Crystal record: Ba9Ge4O (I4/m)

The starting structure is a calculated one, made by putting other elements into a structure from the Materials Project or the Crystallography Open Database and relaxing it with the learned potential PET-OMat.

How was it computed?
HSE06: hybrid DFT (VASP), gave the structure
r2SCAN: meta-GGA DFT (VASP), relaxed for itself
SevenNet-0: machine-learned potential, relaxed for itself
PBEsol: plane-wave DFT (GPAW), relaxed for itself

Computing times, on virtual CPUs of a shared Intel Xeon server
Method | k-points | One run
HSE06 (VASP) | 2×2×2 | not given
PBEsol (GPAW) | 7×7×7 | 11 min on 8 CPUs
r2SCAN (VASP) | 7×7×7 | not given
SevenNet-0 | n/a | under 1 s on 1 CPU
One run is the wall time to compute the 14-atom cell from scratch, at fixed geometry with those k-points, plus any analysis of its bands, orbitals and charges, which differs between methods. Semilocal runs correct the energies, forces and stresses of HSE06 (VASP) for a coarse k-mesh, and a single run's time leaves them out.

The HSE06 k-mesh is coarse, which can put its gap about 0.1 eV off.

What does the calculation predict?
Property | HSE06 | r2SCAN | SevenNet-0 | PBEsol
Band gap (eV) | 0.39 | 0.31 | n/a | 0.04
Formation energy (eV/atom) | −0.842 | −0.929 | −0.818 | −0.791
Volume per atom (Å³) | 36.40 | 36.26 | 37.03 | 34.93

In HSE06 the gap is indirect.

What is known of its stability?
At 0 K, SevenNet-0 finds it unstable against strain.

Where are the atoms?
{"space_group": "I4/m (No. 87)", "abc_angstrom": [13.512, 13.512, 5.582], "angles": [90, 90, 90], "sites": [["O", "2b", 0, 0, 0.5], ["Ge", "8h", 0.2445, 0.099, 0], ["Ba", "2a", 0, 0, 0], ["Ba", "8h", 0.1204, 0.3559, 0], ["Ba", "8h", 0.3935, 0.3295, 0]]}